Relaxed structures: InAl4P4As

A uniaxial stress strained InAl4P4As along [1-100]. Positive strain is tensile. Indices refer to the conventional cell of the ordered crystal (R3m). The atoms and the rest of the lattice relaxed, so that the only stress is the imposed one.

InAl4P4As (R3m), -2% uniaxial strain along [1-100], relaxed in r2SCAN:
{"group": "Cm", "cell": {"a": 6.721, "b": 3.988, "c": 16.377, "beta": 97.32}, "sites": [["Al", "2a", 0.0982, 0.5, 0.7977], ["Al", "2a", 0.2008, 0, 0.6049], ["Al", "2a", 0.3977, 0, 0.1948], ["Al", "2a", 0.4997, 0.5, 0.0017], ["As", "2a", 0.4514, 0.5, 0.8507], ["In", "2a", 0.2974, 0.5, 0.3984], ["P", "2a", 0.0516, 0.5, 0.6517], ["P", "2a", 0.1541, 0, 0.4601], ["P", "2a", 0.2484, 0.5, 0.2413], ["P", "2a", 0.3506, 0, 0.0486]]}

InAl4P4As (R3m), -2% uniaxial strain along [1-100], relaxed in PBEsol:
{"group": "Cm", "cell": {"a": 6.709, "b": 3.982, "c": 16.337, "beta": 97.3}, "sites": [["Al", "2a", 0.0003, 0, 0.9979], ["Al", "2a", 0.1021, 0.5, 0.8048], ["Al", "2a", 0.2994, 0.5, 0.3953], ["Al", "2a", 0.402, 0, 0.2026], ["As", "2a", 0.0485, 0, 0.1492], ["In", "2a", 0.2027, 0, 0.6017], ["P", "2a", 0.1493, 0.5, 0.9511], ["P", "2a", 0.2513, 0, 0.7584], ["P", "2a", 0.346, 0.5, 0.5404], ["P", "2a", 0.4485, 0, 0.3487]]}

InAl4P4As (R3m), -1% uniaxial strain along [1-100], relaxed in r2SCAN:
{"group": "Cm", "cell": {"a": 6.79, "b": 3.973, "c": 16.366, "beta": 97.69}, "sites": [["Al", "2a", 0.0002, 0, 0.0018], ["Al", "2a", 0.0988, 0.5, 0.7978], ["Al", "2a", 0.2013, 0, 0.605], ["Al", "2a", 0.3981, 0, 0.195], ["As", "2a", 0.4508, 0.5, 0.8506], ["In", "2a", 0.2985, 0.5, 0.3986], ["P", "2a", 0.051, 0.5, 0.6515], ["P", "2a", 0.1537, 0, 0.4599], ["P", "2a", 0.2477, 0.5, 0.2412], ["P", "2a", 0.35, 0, 0.0485]]}

InAl4P4As (R3m), -1% uniaxial strain along [1-100], relaxed in PBEsol:
{"group": "Cm", "cell": {"a": 6.778, "b": 3.967, "c": 16.325, "beta": 97.69}, "sites": [["Al", "2a", 0.1018, 0.5, 0.8046], ["Al", "2a", 0.2989, 0.5, 0.3952], ["Al", "2a", 0.4013, 0, 0.2024], ["Al", "2a", 0.4997, 0.5, 0.9978], ["As", "2a", 0.0492, 0, 0.1493], ["In", "2a", 0.2015, 0, 0.6015], ["P", "2a", 0.1499, 0.5, 0.9512], ["P", "2a", 0.2521, 0, 0.7585], ["P", "2a", 0.3465, 0.5, 0.5405], ["P", "2a", 0.4491, 0, 0.3489]]}

InAl4P4As (R3m), +1% uniaxial strain along [1-100], relaxed in r2SCAN:
{"group": "Cm", "cell": {"a": 6.927, "b": 3.947, "c": 16.337, "beta": 98.37}, "sites": [["Al", "2a", 0.0011, 0, 0.0021], ["Al", "2a", 0.0998, 0.5, 0.7981], ["Al", "2a", 0.2021, 0, 0.6052], ["Al", "2a", 0.3987, 0, 0.1953], ["As", "2a", 0.4495, 0.5, 0.8502], ["In", "2a", 0.3007, 0.5, 0.3991], ["P", "2a", 0.0499, 0.5, 0.6512], ["P", "2a", 0.1528, 0, 0.4595], ["P", "2a", 0.2464, 0.5, 0.241], ["P", "2a", 0.349, 0, 0.0483]]}

InAl4P4As (R3m), +1% uniaxial strain along [1-100], relaxed in PBEsol:
{"group": "Cm", "cell": {"a": 6.915, "b": 3.939, "c": 16.292, "beta": 98.38}, "sites": [["Al", "2a", 0.1012, 0.5, 0.8043], ["Al", "2a", 0.2979, 0.5, 0.3949], ["Al", "2a", 0.4002, 0, 0.2022], ["Al", "2a", 0.4987, 0.5, 0.9975], ["As", "2a", 0.0505, 0, 0.1497], ["In", "2a", 0.1994, 0, 0.601], ["P", "2a", 0.151, 0.5, 0.9515], ["P", "2a", 0.2536, 0, 0.7588], ["P", "2a", 0.3473, 0.5, 0.5409], ["P", "2a", 0.4503, 0, 0.3492]]}

InAl4P4As (R3m), +2% uniaxial strain along [1-100], relaxed in r2SCAN:
{"group": "Cm", "cell": {"a": 6.996, "b": 3.935, "c": 16.32, "beta": 98.68}, "sites": [["Al", "2a", 0.0014, 0, 0.0022], ["Al", "2a", 0.1003, 0.5, 0.7982], ["Al", "2a", 0.2024, 0, 0.6053], ["Al", "2a", 0.3989, 0, 0.1954], ["As", "2a", 0.449, 0.5, 0.85], ["In", "2a", 0.3017, 0.5, 0.3993], ["P", "2a", 0.0494, 0.5, 0.6511], ["P", "2a", 0.1524, 0, 0.4593], ["P", "2a", 0.2459, 0.5, 0.2409], ["P", "2a", 0.3485, 0, 0.0482]]}

InAl4P4As (R3m), +2% uniaxial strain along [1-100], relaxed in PBEsol:
{"group": "Cm", "cell": {"a": 6.983, "b": 3.927, "c": 16.274, "beta": 98.71}, "sites": [["Al", "2a", 0.1009, 0.5, 0.8041], ["Al", "2a", 0.2975, 0.5, 0.3948], ["Al", "2a", 0.3997, 0, 0.202], ["Al", "2a", 0.4983, 0.5, 0.9973], ["As", "2a", 0.051, 0, 0.1499], ["In", "2a", 0.1983, 0, 0.6007], ["P", "2a", 0.1515, 0.5, 0.9517], ["P", "2a", 0.2542, 0, 0.7589], ["P", "2a", 0.3478, 0.5, 0.5411], ["P", "2a", 0.4508, 0, 0.3494]]}

InAl4P4As (R3m), +2% uniaxial strain along [1-100], other dimensions held, relaxed in r2SCAN:
{"group": "Cm", "cell": {"a": 6.996, "b": 3.96, "c": 16.359, "beta": 98.2}, "sites": [["Al", "2a", 0.0013, 0, 0.0022], ["Al", "2a", 0.1002, 0.5, 0.7981], ["Al", "2a", 0.2026, 0, 0.6052], ["Al", "2a", 0.3986, 0, 0.1954], ["As", "2a", 0.449, 0.5, 0.85], ["In", "2a", 0.3019, 0.5, 0.3994], ["P", "2a", 0.0497, 0.5, 0.6511], ["P", "2a", 0.1526, 0, 0.4593], ["P", "2a", 0.2457, 0.5, 0.241], ["P", "2a", 0.3486, 0, 0.0482]]}

InAl4P4As (R3m), +2% uniaxial strain along [1-100], other dimensions held, relaxed in PBEsol:
{"group": "Cm", "cell": {"a": 6.983, "b": 3.953, "c": 16.316, "beta": 98.2}, "sites": [["Al", "2a", 0.0016, 0, 0.0026], ["Al", "2a", 0.1002, 0.5, 0.7979], ["Al", "2a", 0.2026, 0, 0.6051], ["Al", "2a", 0.3988, 0, 0.1958], ["As", "2a", 0.4489, 0.5, 0.8501], ["In", "2a", 0.3018, 0.5, 0.3993], ["P", "2a", 0.0495, 0.5, 0.6506], ["P", "2a", 0.1524, 0, 0.4589], ["P", "2a", 0.2457, 0.5, 0.2412], ["P", "2a", 0.3486, 0, 0.0484]]}
